Crystal record: Ga4Al4Si3GeO20 (P1)

Ga4Al4Si3GeO20 was built from GaAlGeO5 (Pc; itself made from Al2SiO5 by substitution) by replacing 75% of the Ge by Si in an ordered pattern.

We optimised the atoms and lattice with plane-wave PBE. We then ran the hybrid HSEsol on the result.

Computing times, on virtual CPUs of a shared Intel Xeon (Granite Rapids) server
Method | k-points | One run
PBE | 4×3×3 | 3.4 min on 2 CPUs
r2SCAN | 4×3×3 | 1.8 min on 2 CPUs
HSEsol | 2×2×2 | 5.1 min on 4 CPUs
One run is the wall time to compute the 32-atom cell from scratch, at fixed geometry with those k-points, plus any analysis of its bands, orbitals and charges, which differs between methods.

The crystal is triclinic (P1). Its primitive cell in fractional coordinates:
a, b, c = 5.732, 8.073, 8.167 Å; α, β, γ = 89.52°, 90.01°, 90.11°
O 0.7372 0.0142 0.639
O 0.7497 0.4737 0.373
O 0.7673 0.5174 0.8635
O 0.762 0.987 0.1412
O 0.256 0.479 0.3777
O 0.2622 0.0136 0.6368
O 0.235 0.9948 0.1452
O 0.2339 0.5233 0.859
O 0.492 0.3419 0.0937
O 0.5007 0.1357 0.9013
O 0.9971 0.8607 0.4033
O 0.9947 0.6541 0.6061
O 0.509 0.3202 0.6336
O 0.5113 0.1788 0.3598
O 0.0115 0.832 0.8618
O 0.0112 0.6755 0.132
O 0.9925 0.3295 0.6384
O 0.9903 0.1733 0.3679
O 0.4929 0.8234 0.8582
O 0.4917 0.6784 0.128
Al 0.2428 0.7331 0.984
Al 0.7451 0.2536 0.4977
Al 0.9978 0.8819 0.6405
Al 0.4977 0.1172 0.1403
Ga 0.2577 0.245 0.5005
Ga 0.761 0.7614 0.0001
Ga 0.0024 0.6265 0.3614
Ga 0.5027 0.3758 0.8567
Si 0.9958 0.5046 0.7436
Si 0.9995 0.0016 0.256
Si 0.4991 0.001 0.7523
Ge 0.5 0.4919 0.2476

Method | Band gap (eV) | Formation energy (eV/atom) | Volume per atom (Å³) | Harmonic-mean electron mass (m_e)
PBE | 3.53 | −2.428 | 11.81 | 0.402
HSEsol | 5.25 | n/a | n/a | n/a

In PBE the gap is direct; the valence edge is mainly O p; the conduction edge is mainly Ga s and O s.